Triclinic CuC2N2Te2 from first principles

This crystal was built from CuC2N2S2 (P-1) by replacing S by Te.

Method
Our DFT code relaxed the cell in r2SCAN+D3(BJ), with our DFT code's soft PAW datasets, plane waves to 500 eV, Gaussian smearing of 0.1 eV. A copy was also relaxed with the hybrid HSE06+D3(BJ) (our DFT code) and rVV10 (our DFT code).

Computing times, on virtual CPUs of a shared AMD EPYC server
Method | k-points | One run
r2SCAN+D3(BJ) (our DFT code) | 10×7×6 | 3 min on 1 CPU
rVV10 (our DFT code) | 10×7×6 | 1.8 min on 1 CPU
r2SCAN+D4 (our DFT code) | 10×7×6 | 1.8 min on 1 CPU
TASK (VASP) | 10×7×6 | not given
HSE06+D3(BJ) (our DFT code) | 10×7×6 | 68 s on 8 CPUs
One run is the wall time to compute the 7-atom cell from scratch, at fixed geometry with those k-points, plus any analysis of its bands, orbitals and charges, which differs between methods.

The cell's proportions changed by 55% as it relaxed. A machine-learned potential finds that this structure, once disturbed, distorts and gains at least 9 meV per atom. The formation energy's elemental references include diamond-cubic C. HSE06+D3(BJ) (our DFT code): In tests on layered crystals, this functional made a layer's own lattice about 1% too small, and put the layers about 3% too close. HSE06+D3(BJ) tends to make a metal's bands too wide and its moments too large, so a GGA is often nearer to measurement. The density of states is a broadened average over interpolated bands, and can be 20% or more from the value at the Fermi level itself.

Structure
The crystal is triclinic (P-1). Its primitive cell in extended XYZ format, in Å:
7
Lattice="3.4059 0.0789 -0.1784 1.5158 5.7299 -0.7273 0.2713 0.5143 7.3361" pbc="T T T"
C 1.798 3.501 5.402
C 3.396 2.822 1.028
N 1.791 4.58 5.838
N 3.402 1.744 0.593
Te 1.815 1.589 4.767
Te 3.378 4.734 1.663
Cu 0 0 0

Stability
At 0 K, r2SCAN+D3(BJ) finds it unstable, with imaginary vibration at the zone centre (down to 59i cm⁻¹). In r2SCAN+D3(BJ) it is unstable against its elements.

Properties
Formation energy (eV/atom): r2SCAN+D3(BJ) gives 0.450, HSE06+D3(BJ) gives 0.541, rVV10 gives 0.395
Volume per atom (Å³): r2SCAN+D3(BJ) gives 20.53, HSE06+D3(BJ) gives 19.71, rVV10 gives 21.56
Bulk modulus (GPa): HSE06+D3(BJ) gives 25
Density of states at E_F (states/eV per atom): r2SCAN+D3(BJ) gives 0.11, HSE06+D3(BJ) gives 0.08, rVV10 gives 0.12

It has no band gap in r2SCAN+D3(BJ), and the states at the Fermi level are mainly Te p. It has none in HSE06+D3(BJ) either.